Computed properties of MnW2NbS8 (P3m1)

MnW2NbS8 was modelled from VW2NbS8 (P3m1; itself made from WS2 by substitution) by replacing V by Mn.

Method
PBE+D3(BJ): plane-wave DFT (GPAW), gave the structure

Computing times, on virtual CPUs of a shared server
Method | k-points | One run
PBE+D3(BJ) (GPAW) | 11×11×1 | 3.7 min on 8 CPUs
One run is the wall time to compute the 12-atom cell from scratch, at fixed geometry with those k-points, plus any analysis of its bands, orbitals and charges, which differs between methods.

The density of states is a broadened average over interpolated bands, and can be 20% or more from the value at the Fermi level itself. The formation energy's elemental references include antiferromagnetic fcc Mn and the S8 molecule. The spins were started parallel, and another order may lie lower.

Structure
data_MnW2NbS8
_symmetry_space_group_name_H-M 'P3m1'
_symmetry_Int_Tables_number 156
_cell_length_a 3.175
_cell_length_b 3.175
_cell_length_c 23.719
_cell_angle_alpha 90
_cell_angle_beta 90
_cell_angle_gamma 120
loop_
_atom_site_label
_atom_site_fract_x
_atom_site_fract_y
_atom_site_fract_z
S1 0.6667 0.3333 0.3084
S2 0.3333 0.6667 0.0528
S3 0.6667 0.3333 0.4405
S4 0.3333 0.6667 0.1885
S5 0.6667 0.3333 0.8178
S6 0.3333 0.6667 0.5629
S7 0.6667 0.3333 0.9342
S8 0.3333 0.6667 0.6951
Mn1 0.3333 0.6667 0.8758
Nb1 0.6667 0.3333 0.1206
W1 0.3333 0.6667 0.3744
W2 0.6667 0.3333 0.629

Properties
Property | PBE+D3(BJ)
Formation energy (eV/atom) | −0.913
Spin moment per atom (μB) | 0.08
Volume per atom (Å³) | 17.26
Density of states within 0.4 eV of E_F (states/eV per atom) | 0.32

It has no band gap in PBE+D3(BJ), and the states at the Fermi level are mainly Mn d, Nb d and S p.